Computed properties of NaLiAlGaO4 (Cm)

NaLiAlGaO4 was modelled from NaLiAl2O4 (C2/m; itself made from LiCoO2 by substitution) by making a 1 + 1 superlattice of Al and Ga (001) planes (on the ordered crystal's own axes).

PBEsol: plane-wave DFT (VASP), gave the structure
G0W0@PBE: many-body GW (VASP), at the PBEsol geometry
MACE-MPA-0+D3(BJ): machine-learned potential, relaxed for itself

Computing times, on virtual CPUs of a shared server
Method | k-points | One run
PBEsol (VASP) | 7×5×7 | not given
r2SCAN (GPAW) | 7×5×7 | 7.8 min on 2 CPUs
HSE06@PBE (GPAW) | 4×3×4 | 2.4 min on 2 CPUs
G0W0@PBE (VASP) | 3×3×3 | not given
MACE-MPA-0+D3(BJ) | n/a | under 1 s on 1 CPU
One run is the wall time to compute the 8-atom cell from scratch, at fixed geometry with those k-points, plus any analysis of its bands, orbitals and charges, which differs between methods.

The G0W0@PBE gap is rough, as its k-mesh is coarse.

Property | Method and value
Band gap (eV) | PBEsol gives 4.20, G0W0@PBE gives 6.63
Formation energy (eV/atom) | PBEsol gives −2.334, MACE-MPA-0+D3(BJ) gives −2.478
Volume per atom (Å³) | PBEsol gives 9.29, MACE-MPA-0+D3(BJ) gives 9.23
Bulk modulus (GPa) | MACE-MPA-0+D3(BJ) gives 142

In PBEsol the gap is indirect; the valence edge is mainly O p.

At 0 K, MACE-MPA-0+D3(BJ) finds no imaginary vibration in a supercell of 64 atoms.

data_NaLiAlGaO4
_symmetry_space_group_name_H-M 'Cm'
_symmetry_Int_Tables_number 8
_cell_length_a 10.282
_cell_length_b 2.898
_cell_length_c 5.047
_cell_angle_alpha 90
_cell_angle_beta 98.96
_cell_angle_gamma 90
loop_
_atom_site_label
_atom_site_fract_x
_atom_site_fract_y
_atom_site_fract_z
Li1 0.0032 0 0.0123
O1 0.6433 0 0.8971
O2 0.849 0 0.6088
O3 0.1496 0 0.3656
O4 0.3539 0 0.1172
Na1 0.5017 0 0.5025
Ga1 0.2495 0 0.7503
Al1 0.7497 0 0.2462